Crystal record: Hf3TiS8 (Pmm2)

This crystal was built from Hf3TiO8 (Pmm2; itself made from HfO2 by substitution) by replacing O by S.

How was it computed?
The DFT code relaxed the cell in PBE, with the DFT code's soft PAW datasets, plane waves to 420 eV, Gaussian smearing of 0.02 eV. That geometry also served for the hybrid HSE06+D3(BJ). A copy was also relaxed with the machine-learned potential MACE-MPA-0.

Computing times, on virtual CPUs of a shared Intel Xeon (Granite Rapids) server
Method | k-points | One run
PBE | 6×3×4 | 3 min on 1 CPU
HSE06+D3(BJ) | 4×2×3 | 5.4 min on 2 CPUs
MACE-MPA-0 | n/a | under 1 s on 1 CPU
One run is the wall time to compute the 12-atom cell from scratch, at fixed geometry with those k-points, plus any analysis of its bands, orbitals and charges, which differs between methods.

An atom moved by 1.1 Å as the cell relaxed, so its bonds may not be those that it was built with. The cell's proportions changed by 65% as it relaxed. The formation energy's elemental references include the S8 molecule.

Where are the atoms?
The crystal is orthorhombic (Pmm2). Its primitive cell in POSCAR format:
Hf3TiS8
1.0
3.601 0 0
0 9.9539 0
0 0 8.8775
S Ti Hf
8 1 3
Direct
0 0.2497 0.5744
0.5 0 0.9186
0.5 0 0.323
0 0.2542 0.1682
0 0.7503 0.5744
0.5 0.5 0.9498
0.5 0.5 0.3251
0 0.7458 0.1682
0 0.5 0.1121
0.5 0.2508 0.3939
0 0 0.0986
0.5 0.7492 0.3939

What does the calculation predict?
Property | PBE | HSE06+D3(BJ) | MACE-MPA-0
Band gap (eV) | 0.77 | 1.68 | n/a
Formation energy (eV/atom) | −1.402 | n/a | −1.397
Volume per atom (Å³) | 26.52 | n/a | 25.98
Bulk modulus (GPa) | 15 | n/a | n/a

In PBE the gap is indirect; the valence edge is mainly S p; the conduction edge is mainly Ti d. r2SCAN+D3(BJ) in a DFT program has no result, as it relaxes the crystal to another structure.

What is known of its stability?
At 0 K, PBE finds no imaginary vibration at the zone centre, though MACE-MPA-0 finds almost no stiffness against one strain.